Crystal record: KBiHf2O6 (P4/mmm)

This crystal was derived from KLaTi2O6 (Amm2; itself made from BaTiO3 by substitution) by replacing Ti by Zr, then replacing Zr by Hf, then replacing La by Bi.

Method
The geometry is from PBEsol (Quantum ESPRESSO, 90 Ry cutoff) under symmetry constraints. Single-point runs followed with the hybrid PBE0 (VASP). Values from the machine-learned potential SevenNet-0 follow a separate relaxation.

Computing times, on virtual CPUs of a shared server
Method | k-points | One run
PBEsol (Quantum ESPRESSO) | 3×6×6 | 1.9 min on 4 CPUs
MS2 (VASP) | 3×6×6 | not given
PBE0 (VASP) | 2×3×3 | not given
SevenNet-0 | n/a | under 1 s on 1 CPU
One run is the wall time to compute the 10-atom cell from scratch, at fixed geometry with those k-points, plus any analysis of its bands, orbitals and charges, which differs between methods.

A machine-learned potential finds that this structure, once disturbed, distorts and gains at least 78 meV per atom. The PBE0 k-mesh misses a band edge, which was reached by a step of 0.27 eV along the PBEsol bands. Spin-orbit coupling is left out of the properties listed below, though the crystal holds Bi.

Structure
The crystal is tetragonal (P4/mmm). Its primitive cell in extended XYZ format, in Å:
10
Lattice="8.1736 0 0 0 2.8804 2.8804 0 -2.8804 2.8804" pbc="T T T"
O 1.792 1.44 4.297
O 1.792 -1.44 4.297
O 0 0 2.857
O 6.382 1.44 4.297
O 6.382 -1.44 4.297
O 4.087 0 2.857
K 4.087 0 5.738
Hf 2.051 0 2.857
Hf 6.122 0 2.857
Bi 0 0 5.738

Stability
At 0 K, SevenNet-0 finds it unstable, with imaginary vibration at the zone centre (down to 154i cm⁻¹).

Properties
Property | Method and value
Band gap (eV) | PBEsol gives 2.18, PBE0 gives 4.21
Formation energy (eV/atom) | PBEsol gives −2.679, SevenNet-0 gives −2.667
Volume per atom (Å³) | PBEsol gives 13.56, SevenNet-0 gives 14.03
Bulk modulus (GPa) | SevenNet-0 gives 165

In PBEsol the gap is indirect; the valence edge is mainly O p; the conduction edge is mainly Bi p.